Relaxed structures: HfTi2C2

Films of HfTi2C2 with (11-20) faces were cut to different thicknesses. Each has the bulk's composition, and bare surfaces. Indices refer to the conventional cell of the ordered crystal (R-3m). The in-plane lattice was held at the bulk's, and all atoms relaxed.

HfTi2C2 (R-3m), relaxed in PBEsol:
{"group": "R-3m", "cell": {"a": 3.141, "c": 22.533}, "sites": [["C", "6c", 0, 0, 0.3961], ["Hf", "3a", 0, 0, 0], ["Ti", "6c", 0, 0, 0.2242]]}

The (11-20) surface of HfTi2C2 (R-3m), 4.7 Å film, relaxed in r2SCAN:
15
Lattice="7.8035 0.006 0 -1.2859 5.3249 0 0 0 16.1408" pbc="T T F"
C 6.119 0.625 6.537
Hf -0.643 2.662 6.54
C 0.399 4.706 6.537
Ti 2.278 1.266 6.731
Ti 4.24 4.065 6.731
Hf 0 0 8.07
Ti 4.966 1.25 8.07
C 0.841 2.068 8.07
C 5.677 3.263 8.07
Ti 1.552 4.081 8.07
Ti 2.278 1.266 9.41
Ti 4.24 4.065 9.41
C 6.119 0.625 9.604
Hf -0.643 2.662 9.601
C 0.399 4.706 9.604

The (11-20) surface of HfTi2C2 (R-3m), 4.7 Å film, relaxed in PBEsol:
15
Lattice="7.7251 0.0002 0 -1.277 5.2878 0 0 0 16.1408" pbc="T T F"
C 6.055 0.607 6.545
Hf -0.638 2.644 6.545
C 0.393 4.681 6.545
Ti 2.259 1.271 6.733
Ti 4.189 4.017 6.733
Hf 0 0 8.07
Ti 4.902 1.23 8.07
C 0.839 2.06 8.07
C 5.609 3.228 8.07
Ti 1.546 4.058 8.07
Ti 2.259 1.271 9.408
Ti 4.189 4.017 9.408
C 6.055 0.607 9.595
Hf -0.638 2.644 9.596
C 0.393 4.681 9.595

The (11-20) surface of HfTi2C2 (R-3m), 6.3 Å film, relaxed in r2SCAN:
20
Lattice="7.8035 0.006 0 -1.2859 5.3249 0 0 0 17.7112" pbc="T T F"
C 6.103 0.622 6.579
Hf -0.643 2.662 6.555
C 0.414 4.709 6.579
Ti 2.319 1.243 6.665
Ti 4.198 4.088 6.665
Hf 0 0 8.029
C 0.908 2.073 7.96
C 5.61 3.258 7.96
Ti 4.937 1.234 8.109
Ti 1.581 4.097 8.109
Ti 2.224 1.435 9.602
Ti 4.294 3.896 9.602
Hf -0.643 2.662 9.682
C 6.253 0.595 9.751
C 0.265 4.736 9.751
Ti 4.841 1.425 11.046
Ti 1.676 3.906 11.046
C 1.057 2.046 11.132
C 5.46 3.285 11.132
Hf 0 0 11.157

The (11-20) surface of HfTi2C2 (R-3m), 6.3 Å film, relaxed in PBEsol:
20
Lattice="7.7251 0.0002 0 -1.277 5.2878 0 0 0 17.7112" pbc="T T F"
C 6.036 0.609 6.582
Hf -0.638 2.644 6.561
C 0.412 4.679 6.582
Ti 2.303 1.241 6.68
Ti 4.146 4.047 6.68
Hf 0 0 8.038
C 0.902 2.066 7.976
C 5.546 3.222 7.976
Ti 4.892 1.21 8.126
Ti 1.556 4.078 8.126
Ti 2.194 1.434 9.585
Ti 4.254 3.854 9.585
C 6.184 0.578 9.736
Hf -0.638 2.644 9.673
C 0.264 4.71 9.736
Ti 4.784 1.403 11.031
Ti 1.664 3.884 11.031
Hf 0 0 11.15
C 1.051 2.035 11.129
C 5.397 3.253 11.129

The (11-20) surface of HfTi2C2 (R-3m), 7.9 Å film, relaxed in r2SCAN:
25
Lattice="7.8035 0.006 0 -1.2859 5.3249 0 0 0 19.2817" pbc="T T F"
Hf -0.643 2.662 6.539
C 6.101 0.616 6.56
C 0.417 4.715 6.56
Ti 2.313 1.257 6.69
Ti 4.205 4.074 6.69
Hf 0 0 8.038
C 0.91 2.082 7.968
C 5.608 3.249 7.968
Ti 4.942 1.211 8.112
Ti 1.575 4.12 8.112
C 6.243 0.565 9.641
Ti 2.198 1.436 9.641
Hf -0.643 2.662 9.641
Ti 4.319 3.895 9.641
C 0.274 4.766 9.641
Hf 0 0 11.244
Ti 4.942 1.211 11.17
Ti 1.575 4.12 11.17
C 0.91 2.082 11.314
C 5.608 3.249 11.314
Ti 2.313 1.257 12.592
Ti 4.205 4.074 12.592
C 6.101 0.616 12.722
Hf -0.643 2.662 12.743
C 0.417 4.715 12.722

The (11-20) surface of HfTi2C2 (R-3m), 7.9 Å film, relaxed in PBEsol:
25
Lattice="7.7251 0.0002 0 -1.277 5.2878 0 0 0 19.2817" pbc="T T F"
C 6.038 0.605 6.576
Hf -0.638 2.644 6.552
C 0.41 4.683 6.576
Ti 2.3 1.254 6.711
Ti 4.148 4.034 6.711
Hf 0 0 8.039
C 0.908 2.074 7.987
C 5.54 3.214 7.987
Ti 4.891 1.191 8.125
Ti 1.557 4.097 8.125
C 6.18 0.55 9.641
Ti 2.169 1.437 9.641
Hf -0.638 2.644 9.641
Ti 4.279 3.851 9.641
C 0.268 4.738 9.641
Hf 0 0 11.243
Ti 4.891 1.191 11.157
Ti 1.557 4.097 11.157
C 0.908 2.074 11.294
C 5.54 3.214 11.294
Ti 2.3 1.254 12.57
Ti 4.148 4.034 12.57
C 6.038 0.605 12.705
Hf -0.638 2.644 12.73
C 0.41 4.683 12.705

The (11-20) surface of HfTi2C2 (R-3m), 9.4 Å film, relaxed in r2SCAN:
30
Lattice="7.8035 0.006 0 -1.2859 5.3249 0 0 0 20.8521" pbc="T T F"
Hf -0.643 2.662 6.534
C 6.102 0.619 6.553
C 0.416 4.712 6.553
Ti 2.337 1.239 6.681
Ti 4.18 4.092 6.681
Hf 0 0 8.018
C 0.911 2.085 7.956
C 5.607 3.246 7.956
Ti 4.947 1.211 8.121
Ti 1.571 4.12 8.121
C 6.224 0.556 9.647
Ti 2.185 1.462 9.622
Hf -0.643 2.662 9.645
Ti 4.332 3.869 9.622
C 0.293 4.775 9.647
Hf 0 0 11.207
Ti 4.975 1.206 11.23
C 0.936 2.112 11.205
C 5.581 3.219 11.205
Ti 1.542 4.125 11.23
Ti 2.214 1.458 12.731
Ti 4.304 3.873 12.731
Hf -0.643 2.662 12.834
C 6.25 0.583 12.896
C 0.268 4.748 12.896
Ti 4.823 1.43 14.171
Ti 1.694 3.901 14.171
Hf 0 0 14.318
C 1.059 2.049 14.299
C 5.459 3.282 14.299

The (11-20) surface of HfTi2C2 (R-3m), 9.4 Å film, relaxed in PBEsol:
30
Lattice="7.7251 0.0002 0 -1.277 5.2878 0 0 0 20.8521" pbc="T T F"
C 6.036 0.609 6.573
Hf -0.638 2.644 6.553
C 0.412 4.679 6.573
Ti 2.327 1.235 6.708
Ti 4.121 4.053 6.708
Hf 0 0 8.028
C 0.908 2.075 7.98
C 5.54 3.213 7.98
Ti 4.893 1.194 8.139
Ti 1.555 4.094 8.139
Ti 2.16 1.456 9.62
Hf -0.638 2.644 9.642
Ti 4.288 3.832 9.62
C 6.157 0.545 9.652
C 0.291 4.743 9.652
Hf 0 0 11.21
Ti 4.926 1.188 11.232
C 0.929 2.099 11.2
C 5.519 3.189 11.2
Ti 1.522 4.1 11.232
Ti 2.194 1.45 12.713
Ti 4.254 3.838 12.713
Hf -0.638 2.644 12.824
C 6.179 0.569 12.872
C 0.269 4.719 12.872
Ti 4.76 1.409 14.144
Ti 1.688 3.879 14.144
Hf 0 0 14.299
C 1.051 2.036 14.279
C 5.397 3.252 14.279
